Relaxed structures from a DFT study of Cu on Sb's site in Sb2Te3 (R-3m)

They can include metastable forms and reference structures, such as a clean host or a free molecule. Learned potentials proposed many of the starting structures, and made any amorphous part.

A periodic cell (CuSb19Te30, charge -2), relaxed in r2SCAN+rVV10:
50
Lattice="10.7161 -3.7122 0 -4.2864 2.4748 -10.3073 0 14.8487 0" pbc="T T T"
Sb 0.015 4.905 -8.356
Sb 4.249 4.884 -8.386
Sb -2.164 8.672 -8.371
Sb 2.13 8.655 -8.369
Sb 6.431 8.657 -8.37
Sb 0.028 12.429 -8.368
Sb 4.277 12.405 -8.358
Sb -2.087 16.068 -8.387
Sb 6.397 1.223 -8.32
Cu 2.125 1.215 -7.23
Te 4.259 0.028 -6.667
Te 2.113 3.682 -6.713
Te -0.029 7.435 -6.675
Te 4.257 7.396 -6.712
Te -2.166 11.164 -6.672
Te 2.121 11.169 -6.656
Te 6.415 11.151 -6.692
Te -0.02 14.869 -6.694
Te -2.156 3.717 -6.641
Te 6.396 3.725 -6.649
Te 6.457 -1.241 -3.748
Te 8.584 2.449 -3.703
Te 0.031 2.475 -3.689
Te 4.325 2.453 -3.669
Te 2.159 6.182 -3.689
Te 6.44 6.198 -3.698
Te 0.022 9.891 -3.715
Te 4.318 9.913 -3.688
Te 8.59 9.895 -3.707
Te 2.167 13.61 -3.701
Sb 8.611 -2.45 -2.051
Sb 6.456 1.236 -1.987
Sb 4.283 4.978 -2.023
Sb 8.533 4.972 -2.046
Sb 2.125 8.618 -2.003
Sb -0.004 12.39 -2.003
Sb 4.301 12.381 -2.037
Sb 2.229 1.208 -1.884
Sb -0.075 4.883 -1.904
Sb 6.443 8.791 -1.887
Te -0.001 0.007 -0.039
Te 4.318 -0.007 -0.019
Te 8.544 -0.03 -0.038
Te 2.134 3.727 -0.021
Te 6.429 3.711 -0.035
Te -0.006 7.426 -0.036
Te 4.276 7.431 -0.015
Te 8.563 7.429 -0.027
Te 2.145 11.146 -0.032
Te 6.452 11.19 -0.031

A periodic cell (CuSb37Te57, charge -2), relaxed in r2SCAN+rVV10:
95
Lattice="-4.2864 9.8991 -10.3073 -15.0026 3.7122 0 -4.2864 12.3739 10.3073" pbc="T T T"
Te -4.287 9.902 -10.288
Sb -17.159 12.37 -8.341
Sb -12.862 12.377 -8.33
Sb -8.579 12.37 -8.337
Te -4.285 7.415 -6.651
Te -6.428 11.138 -6.652
Te -17.139 14.851 -6.654
Te -12.848 14.853 -6.659
Te -14.998 11.137 -6.65
Te -10.712 11.141 -6.65
Te -8.567 14.866 -6.632
Te -10.713 6.191 -3.635
Te -6.405 6.198 -3.614
Te -17.143 9.91 -3.62
Te -12.851 9.904 -3.638
Te -8.557 9.911 -3.621
Te -4.279 9.904 -3.64
Te -15.012 13.615 -3.617
Te -10.698 13.603 -3.633
Te -6.425 13.614 -3.625
Te -17.145 17.31 -3.61
Te -12.883 17.309 -3.644
Te -8.563 17.329 -3.64
Sb -12.86 4.958 -1.956
Sb -8.544 4.966 -1.951
Sb -10.687 8.679 -1.954
Sb -12.803 12.399 -1.964
Sb -10.736 16.066 -1.98
Sb -12.86 19.76 -1.981
Sb -8.584 19.803 -1.953
Sb -14.985 8.678 -1.944
Sb -6.396 8.685 -1.932
Sb -8.465 12.334 -1.851
Sb -17.117 12.381 -1.946
Sb -15.07 16.039 -1.851
Sb -19.274 16.09 -1.944
Sb -6.429 16.087 -1.949
Sb -17.123 19.808 -1.939
Sb -4.262 5.088 -1.832
Te -10.713 3.709 0.006
Te -6.427 3.712 0.009
Te -2.138 3.719 0.018
Te -12.853 7.424 0.009
Te -8.562 7.427 0.008
Te -4.286 7.485 0.024
Te -15 11.143 0.014
Te -10.704 11.135 0.007
Te -6.391 11.111 0.012
Te -17.196 14.816 0.03
Te -12.841 14.838 0.019
Te -8.575 14.85 0.009
Te -19.285 18.553 0.018
Te -14.992 18.566 0.027
Te -10.717 18.556 0.016
Te -21.433 22.276 0.017
Te -17.142 22.271 0.018
Te -12.856 22.274 0.016
Sb -15.011 6.191 1.975
Sb -10.704 6.184 1.969
Sb -6.407 6.235 2.005
Sb -17.165 9.948 1.987
Sb -12.855 9.892 1.972
Sb -8.511 9.888 1.996
Sb -15.071 13.577 2
Sb -10.721 13.591 1.978
Sb -6.406 13.554 1.988
Sb -17.201 17.257 1.995
Sb -12.89 17.299 1.969
Sb -8.579 17.296 1.976
Sb -19.293 21.022 1.971
Sb -15.029 21.013 1.977
Sb -10.732 21.013 1.964
Cu -4.273 9.873 3.105
Te -15 8.676 3.646
Te -10.702 8.666 3.639
Te -19.292 16.051 3.634
Te -6.425 16.061 3.65
Te -6.412 8.662 3.668
Te -17.142 12.369 3.664
Te -12.856 12.371 3.655
Te -8.551 12.352 3.677
Te -15.015 16.064 3.672
Te -10.715 16.07 3.66
Te -17.149 19.777 3.656
Te -12.862 19.784 3.657
Te -14.983 11.126 6.694
Te -10.719 11.127 6.663
Te -6.424 11.149 6.675
Te -17.146 14.849 6.674
Te -12.852 14.854 6.671
Te -8.565 14.879 6.692
Te -19.289 18.584 6.676
Sb -10.666 13.643 8.338
Sb -14.986 13.614 8.358
Sb -6.447 13.648 8.35

A periodic cell (CuSb37Te57, charge -2), relaxed in r2SCAN+rVV10:
95
Lattice="-4.2864 9.8991 -10.3073 -15.0026 3.7122 0 -4.2864 12.3739 10.3073" pbc="T T T"
Te -4.286 9.899 -10.292
Sb -17.153 12.379 -8.325
Sb -12.858 12.387 -8.304
Sb -8.571 12.374 -8.32
Te -4.287 7.418 -6.616
Te -15.004 11.141 -6.61
Te -10.717 11.141 -6.608
Te -6.433 11.14 -6.615
Te -17.146 14.855 -6.611
Te -12.854 14.867 -6.614
Te -8.573 14.872 -6.592
Te -10.709 6.187 -3.677
Te -6.406 6.196 -3.652
Te -12.846 9.901 -3.68
Te -8.55 9.908 -3.658
Te -4.274 9.904 -3.679
Te -15.009 13.619 -3.654
Te -10.711 13.611 -3.674
Te -6.415 13.603 -3.655
Te -8.566 17.321 -3.681
Te -17.147 9.914 -3.649
Te -17.141 17.313 -3.65
Te -12.886 17.304 -3.642
Sb -12.866 4.952 -1.981
Sb -8.552 4.961 -1.97
Sb -14.994 8.672 -1.965
Sb -10.693 8.67 -1.973
Sb -6.402 8.678 -1.952
Sb -17.125 12.389 -1.955
Sb -12.812 12.385 -1.983
Sb -19.27 16.079 -1.955
Sb -10.745 16.054 -1.998
Sb -6.44 16.08 -1.97
Sb -17.138 19.805 -1.966
Sb -12.873 19.751 -1.995
Sb -8.592 19.794 -1.982
Sb -8.468 12.325 -1.859
Sb -15.08 16.033 -1.865
Sb -4.275 5.078 -1.843
Te -10.713 3.712 0.007
Te -6.43 3.709 0.007
Te -2.136 3.714 0.014
Te -12.855 7.427 0.007
Te -8.563 7.425 0.004
Te -4.284 7.483 0.021
Te -15.002 11.146 0.018
Te -10.71 11.137 0.004
Te -6.382 11.113 0.01
Te -17.194 14.817 0.025
Te -12.846 14.84 0.015
Te -8.567 14.848 0.012
Te -19.283 18.555 0.018
Te -14.994 18.56 0.024
Te -10.719 18.555 0.019
Te -21.429 22.272 0.017
Te -17.142 22.273 0.022
Te -12.857 22.28 0.02
Sb -15.004 6.194 1.994
Sb -10.699 6.194 1.994
Sb -6.395 6.244 2.023
Sb -12.847 9.899 1.995
Sb -8.495 9.893 2.018
Sb -17.155 9.957 2.013
Sb -15.066 13.593 2.012
Sb -10.712 13.598 1.996
Sb -6.392 13.561 2.012
Sb -17.194 17.26 2.007
Sb -12.881 17.305 1.991
Sb -8.57 17.299 1.994
Sb -19.284 21.031 1.99
Sb -15.018 21.019 1.995
Sb -10.723 21.018 1.977
Cu -4.268 9.877 3.128
Te -15.005 8.675 3.689
Te -10.695 8.667 3.687
Te -6.409 8.667 3.674
Te -17.138 12.375 3.693
Te -12.863 12.376 3.688
Te -8.554 12.352 3.714
Te -19.284 16.056 3.673
Te -15.024 16.072 3.713
Te -10.714 16.073 3.701
Te -6.429 16.065 3.691
Te -17.15 19.78 3.691
Te -12.859 19.789 3.698
Te -14.986 11.128 6.647
Te -10.714 11.127 6.627
Te -6.422 11.127 6.629
Te -17.142 14.844 6.627
Te -12.845 14.849 6.63
Te -8.566 14.86 6.642
Te -19.288 18.582 6.639
Sb -14.993 13.61 8.335
Sb -10.675 13.643 8.323
Sb -6.46 13.637 8.321

A periodic cell (CuSb19Te30, charge -2), relaxed in HSE06:
50
Lattice="10.7161 -3.7122 0 -4.2864 2.4748 -10.3073 0 14.8487 0" pbc="T T T"
Sb 0.019 4.898 -8.358
Sb 4.243 4.884 -8.387
Sb -2.161 8.666 -8.382
Sb 2.133 8.651 -8.379
Sb 6.433 8.654 -8.38
Sb 0.031 12.435 -8.373
Sb 4.285 12.41 -8.361
Sb -2.08 16.06 -8.389
Sb 6.392 1.212 -8.324
Cu 2.131 1.222 -7.246
Te 4.286 0.002 -6.702
Te -2.151 3.718 -6.679
Te 2.118 3.719 -6.738
Te 6.398 3.712 -6.686
Te -0.021 7.434 -6.704
Te 4.262 7.405 -6.736
Te 6.418 11.14 -6.72
Te -2.166 11.16 -6.708
Te 2.127 11.17 -6.694
Te -0.034 14.847 -6.721
Te 6.449 -1.244 -3.709
Te 0.012 2.482 -3.651
Te 8.579 2.456 -3.665
Te 2.169 6.195 -3.657
Te 6.441 6.177 -3.671
Te 0.008 9.891 -3.679
Te 4.316 9.922 -3.652
Te 8.593 9.904 -3.667
Te 2.168 13.613 -3.663
Te 4.313 2.458 -3.643
Sb 8.611 -2.445 -2.04
Sb 6.452 1.242 -1.987
Sb 4.28 4.982 -2.019
Sb 8.524 4.973 -2.036
Sb 2.118 8.615 -1.998
Sb 0.001 12.394 -1.993
Sb 4.299 12.38 -2.031
Sb 2.236 1.208 -1.869
Sb -0.085 4.877 -1.889
Sb 6.443 8.805 -1.88
Te -0.005 0.008 -0.044
Te 4.31 0.001 -0.028
Te 8.55 -0.02 -0.046
Te 2.133 3.725 -0.029
Te 6.431 3.707 -0.032
Te 0.001 7.425 -0.038
Te 4.277 7.428 -0.022
Te 8.565 7.43 -0.034
Te 2.147 11.151 -0.03
Te 6.442 11.169 -0.041

A periodic cell (CuSb19Te30, charge -1, net moment 1 μB), relaxed in HSE06:
50
Lattice="10.7161 -3.7122 0 -4.2864 2.4748 -10.3073 0 14.8487 0" pbc="T T T"
Sb 4.233 4.889 -8.371
Sb 2.126 8.647 -8.373
Sb -2.17 8.664 -8.368
Sb 6.424 8.653 -8.361
Sb 0.026 12.425 -8.368
Sb -2.086 16.061 -8.373
Sb 6.388 1.216 -8.305
Sb 0.011 4.9 -8.343
Sb 4.286 12.406 -8.346
Cu 2.142 1.237 -7.234
Te 4.294 0.003 -6.688
Te -2.148 3.714 -6.659
Te 2.116 3.735 -6.719
Te 6.4 3.718 -6.664
Te -0.025 7.44 -6.689
Te 4.258 7.412 -6.712
Te 6.417 11.136 -6.697
Te -2.167 11.161 -6.685
Te 2.128 11.176 -6.688
Te -0.018 14.844 -6.728
Te 6.443 -1.252 -3.728
Te 8.578 2.446 -3.678
Te 0.005 2.49 -3.658
Te 4.307 2.459 -3.661
Te 2.164 6.209 -3.668
Te 6.441 6.159 -3.704
Te 0.013 9.888 -3.687
Te 4.308 9.923 -3.676
Te 8.599 9.893 -3.691
Te 2.173 13.615 -3.675
Sb 8.613 -2.452 -2.055
Sb 8.525 4.973 -2.051
Sb 6.451 1.239 -2.007
Sb 4.28 4.977 -2.033
Sb 2.121 8.626 -1.997
Sb 0.012 12.399 -1.995
Sb 4.306 12.38 -2.039
Sb 2.239 1.21 -1.872
Sb -0.082 4.883 -1.892
Sb 6.446 8.789 -1.905
Te 6.445 11.136 -0.055
Te -0.002 0.018 -0.044
Te 4.302 0.001 -0.027
Te 8.558 -0.016 -0.044
Te 2.139 3.736 -0.03
Te 6.425 3.7 -0.034
Te 0.005 7.435 -0.036
Te 4.282 7.42 -0.028
Te 8.566 7.431 -0.04
Te 2.144 11.157 -0.028

A periodic cell (CuSb19Te30, charge -2), relaxed in DD-RSH-CAM:
50
Lattice="10.7161 -3.7122 0 -4.2864 2.4748 -10.3073 0 14.8487 0" pbc="T T T"
Sb 4.241 4.896 -8.375
Sb -2.165 8.667 -8.377
Sb 2.132 8.656 -8.371
Sb 6.434 8.655 -8.371
Sb 0.02 12.429 -8.359
Sb -2.088 16.055 -8.382
Sb 6.403 1.212 -8.312
Sb 0.02 4.91 -8.342
Sb 4.289 12.405 -8.348
Cu 2.135 1.234 -7.282
Te 4.32 -0.013 -6.661
Te 6.394 3.715 -6.657
Te 2.116 3.77 -6.682
Te -0.029 7.445 -6.685
Te 4.262 7.412 -6.721
Te -2.176 11.15 -6.683
Te 6.415 11.138 -6.7
Te 2.123 11.173 -6.665
Te -0.066 14.835 -6.689
Te -2.145 3.712 -6.648
Te 6.46 -1.248 -3.736
Te 0.021 2.479 -3.675
Te 4.314 2.453 -3.662
Te 8.583 2.451 -3.69
Te 2.164 6.197 -3.679
Te 6.443 6.176 -3.704
Te 0.016 9.889 -3.706
Te 4.321 9.916 -3.681
Te 8.586 9.897 -3.689
Te 2.167 13.619 -3.689
Sb 8.615 -2.447 -2.052
Sb 6.452 1.239 -1.999
Sb 4.278 4.984 -2.032
Sb 8.526 4.971 -2.049
Sb 2.121 8.612 -2.008
Sb -0.002 12.389 -2.004
Sb 4.3 12.377 -2.044
Sb 2.235 1.211 -1.875
Sb -0.083 4.88 -1.896
Sb 6.444 8.793 -1.89
Te -0.005 0.006 -0.045
Te 4.317 -0.005 -0.021
Te 8.539 -0.022 -0.04
Te 2.135 3.728 -0.033
Te 6.431 3.709 -0.032
Te 0.001 7.428 -0.038
Te 4.276 7.423 -0.021
Te 8.566 7.425 -0.035
Te 2.146 11.15 -0.03
Te 6.443 11.174 -0.042

A periodic cell (CuSb19Te30, charge -1, net moment 1 μB), relaxed in DD-RSH-CAM:
50
Lattice="10.7161 -3.7122 0 -4.2864 2.4748 -10.3073 0 14.8487 0" pbc="T T T"
Sb 4.231 4.899 -8.36
Sb -2.176 8.666 -8.362
Sb 2.124 8.654 -8.367
Sb 0.016 12.419 -8.355
Sb -2.091 16.057 -8.365
Sb 6.398 1.215 -8.294
Sb 0.01 4.911 -8.33
Sb 6.423 8.651 -8.349
Sb 4.289 12.4 -8.335
Cu 2.144 1.249 -7.26
Te 2.112 3.787 -6.664
Te 4.253 7.418 -6.697
Te -0.031 7.451 -6.673
Te 6.413 11.132 -6.677
Te -2.178 11.151 -6.659
Te 2.124 11.178 -6.66
Te -0.054 14.826 -6.689
Te 4.327 -0.016 -6.649
Te -2.144 3.709 -6.627
Te 6.395 3.719 -6.634
Te 6.455 -1.256 -3.754
Te 8.583 2.443 -3.703
Te 0.016 2.488 -3.678
Te 4.308 2.453 -3.678
Te 2.158 6.208 -3.688
Te 6.446 6.16 -3.736
Te 0.02 9.888 -3.711
Te 4.311 9.918 -3.7
Te 8.596 9.889 -3.713
Te 2.17 13.619 -3.695
Sb 8.618 -2.453 -2.069
Sb 8.528 4.971 -2.067
Sb 4.307 12.377 -2.054
Sb 6.452 1.236 -2.021
Sb 4.279 4.98 -2.048
Sb 2.124 8.621 -2.008
Sb 0.008 12.396 -2.006
Sb 2.238 1.213 -1.88
Sb -0.08 4.886 -1.9
Sb 6.448 8.779 -1.918
Te 6.447 11.142 -0.061
Te 0 0.017 -0.047
Te 4.308 -0.005 -0.023
Te 8.547 -0.018 -0.039
Te 2.141 3.739 -0.036
Te 6.425 3.703 -0.036
Te 0.005 7.439 -0.038
Te 4.284 7.416 -0.029
Te 8.568 7.426 -0.042
Te 2.143 11.156 -0.029
